Relaxed structures: Be3N2

In Be3N2, every N atom was replaced by P or As. Each began in the structure of Be3N2, and the atoms and the lattice relaxed within its symmetry.

Be3N2 (P63/mmc), relaxed in r2SCAN+D4 (our DFT code):
{"group": "P6_3/mmc", "cell": {"a": 2.827, "c": 9.694}, "sites": [["Be", "2b", 0, 0, 0.25], ["Be", "4f", "1/3", "2/3", 0.0782], ["N", "2a", 0, 0, 0], ["N", "2c", "1/3", "2/3", 0.25]]}

Be3P2 (P63/mmc), unstable to distortion according to a learned potential, relaxed in r2SCAN (our DFT code):
{"group": "P6_3/mmc", "cell": {"a": 3.598, "c": 12.183}, "sites": [["Be", "2b", 0, 0, 0.25], ["Be", "4f", "1/3", "2/3", 0.0729], ["P", "2a", 0, 0, 0], ["P", "2c", "1/3", "2/3", 0.25]]}

Be3P2 (P63/mmc), unstable to distortion according to a learned potential, relaxed in PBEsol (VASP):
{"group": "P6_3/mmc", "cell": {"a": 3.589, "c": 12.036}, "sites": [["Be", "2b", 0, 0, 0.25], ["Be", "4f", "1/3", "2/3", 0.0722], ["P", "2a", 0, 0, 0], ["P", "2c", "1/3", "2/3", 0.25]]}

Be3P2 (P63/mmc), unstable to distortion according to a learned potential, relaxed in r2SCAN+D4 (our DFT code):
{"group": "P6_3/mmc", "cell": {"a": 3.587, "c": 12.122}, "sites": [["Be", "2b", 0, 0, 0.25], ["Be", "4f", "1/3", "2/3", 0.0727], ["P", "2a", 0, 0, 0], ["P", "2c", "1/3", "2/3", 0.25]]}

Be3As2 (P63/mmc), unstable to distortion according to a learned potential, relaxed in r2SCAN (our DFT code):
{"group": "P6_3/mmc", "cell": {"a": 3.736, "c": 12.692}, "sites": [["As", "2a", 0, 0, 0], ["As", "2c", "1/3", "2/3", 0.25], ["Be", "2b", 0, 0, 0.25], ["Be", "4f", "1/3", "2/3", 0.0733]]}

Be3As2 (P63/mmc), unstable to distortion according to a learned potential, relaxed in PBEsol (VASP):
{"group": "P6_3/mmc", "cell": {"a": 3.734, "c": 12.559}, "sites": [["As", "2a", 0, 0, 0], ["As", "2c", "1/3", "2/3", 0.25], ["Be", "2b", 0, 0, 0.25], ["Be", "4f", "1/3", "2/3", 0.0726]]}

Be3As2 (P63/mmc), unstable to distortion according to a learned potential, relaxed in LDA (our DFT code):
{"group": "P6_3/mmc", "cell": {"a": 3.693, "c": 12.421}, "sites": [["As", "2a", 0, 0, 0], ["As", "2c", "1/3", "2/3", 0.25], ["Be", "2b", 0, 0, 0.25], ["Be", "4f", "1/3", "2/3", 0.0726]]}

Be3As2 (P63/mmc), unstable to distortion according to a learned potential, relaxed in r2SCAN+D4 (our DFT code):
{"group": "P6_3/mmc", "cell": {"a": 3.725, "c": 12.629}, "sites": [["As", "2a", 0, 0, 0], ["As", "2c", "1/3", "2/3", 0.25], ["Be", "2b", 0, 0, 0.25], ["Be", "4f", "1/3", "2/3", 0.0731]]}
